Relaxed structures: CrB3

In CrB3, every Cr atom was replaced by Ti or Mo. Each began in the structure of CrB3, and the atoms and the lattice relaxed within its symmetry.

CrB3 (R-3m), relaxed in rMS-RPBEl (VASP):
{"group": "R-3m", "cell": {"a": 2.924, "c": 24.2}, "sites": [["B", "6c", 0, 0, 0.1469], ["B", "6c", 0, 0, 0.2175], ["B", "6c", 0, 0, 0.3325], ["Cr", "6c", 0, 0, 0.0584]]}

TiB3 (R-3m), relaxed in r2SCAN (VASP):
{"group": "R-3m", "cell": {"a": 2.984, "c": 26.482}, "sites": [["B", "6c", 0, 0, 0.1473], ["B", "6c", 0, 0, 0.2119], ["B", "6c", 0, 0, 0.3352], ["Ti", "6c", 0, 0, 0.0614]]}

TiB3 (R-3m), relaxed in PBEsol (VASP):
{"group": "R-3m", "cell": {"a": 2.966, "c": 26.352}, "sites": [["B", "6c", 0, 0, 0.1474], ["B", "6c", 0, 0, 0.2123], ["B", "6c", 0, 0, 0.3348], ["Ti", "6c", 0, 0, 0.061]]}

TiB3 (R-3m), relaxed in rMS-RPBEl (VASP):
{"group": "R-3m", "cell": {"a": 2.992, "c": 26.617}, "sites": [["B", "6c", 0, 0, 0.1473], ["B", "6c", 0, 0, 0.2121], ["B", "6c", 0, 0, 0.3351], ["Ti", "6c", 0, 0, 0.0613]]}

MoB3 (R-3m), relaxed in r2SCAN (VASP):
{"group": "R-3m", "cell": {"a": 3.011, "c": 25.897}, "sites": [["B", "6c", 0, 0, 0.1475], ["B", "6c", 0, 0, 0.2135], ["B", "6c", 0, 0, 0.3315], ["Mo", "6c", 0, 0, 0.0609]]}

MoB3 (R-3m), relaxed in PBEsol (VASP):
{"group": "R-3m", "cell": {"a": 2.997, "c": 25.817}, "sites": [["B", "6c", 0, 0, 0.1474], ["B", "6c", 0, 0, 0.2138], ["B", "6c", 0, 0, 0.3316], ["Mo", "6c", 0, 0, 0.0608]]}

MoB3 (R-3m), relaxed in rMS-RPBEl (VASP):
{"group": "R-3m", "cell": {"a": 3.014, "c": 25.973}, "sites": [["B", "6c", 0, 0, 0.1472], ["B", "6c", 0, 0, 0.2136], ["B", "6c", 0, 0, 0.3316], ["Mo", "6c", 0, 0, 0.0609]]}

MoB3 (R-3m), held on the lattice of CrB3, relaxed in r2SCAN (VASP):
{"group": "R-3m", "cell": {"a": 2.916, "c": 24.094}, "sites": [["B", "6c", 0, 0, 0.1475], ["B", "6c", 0, 0, 0.2145], ["B", "6c", 0, 0, 0.3316], ["Mo", "6c", 0, 0, 0.06]]}

MoB3 (R-3m), held on the lattice of CrB3, relaxed in PBEsol (VASP):
{"group": "R-3m", "cell": {"a": 2.905, "c": 24.001}, "sites": [["B", "6c", 0, 0, 0.1475], ["B", "6c", 0, 0, 0.2147], ["B", "6c", 0, 0, 0.3317], ["Mo", "6c", 0, 0, 0.06]]}

MoB3 (R-3m), held on the lattice of CrB3, relaxed in rMS-RPBEl (VASP):
{"group": "R-3m", "cell": {"a": 2.924, "c": 24.201}, "sites": [["B", "6c", 0, 0, 0.1474], ["B", "6c", 0, 0, 0.2146], ["B", "6c", 0, 0, 0.3317], ["Mo", "6c", 0, 0, 0.06]]}
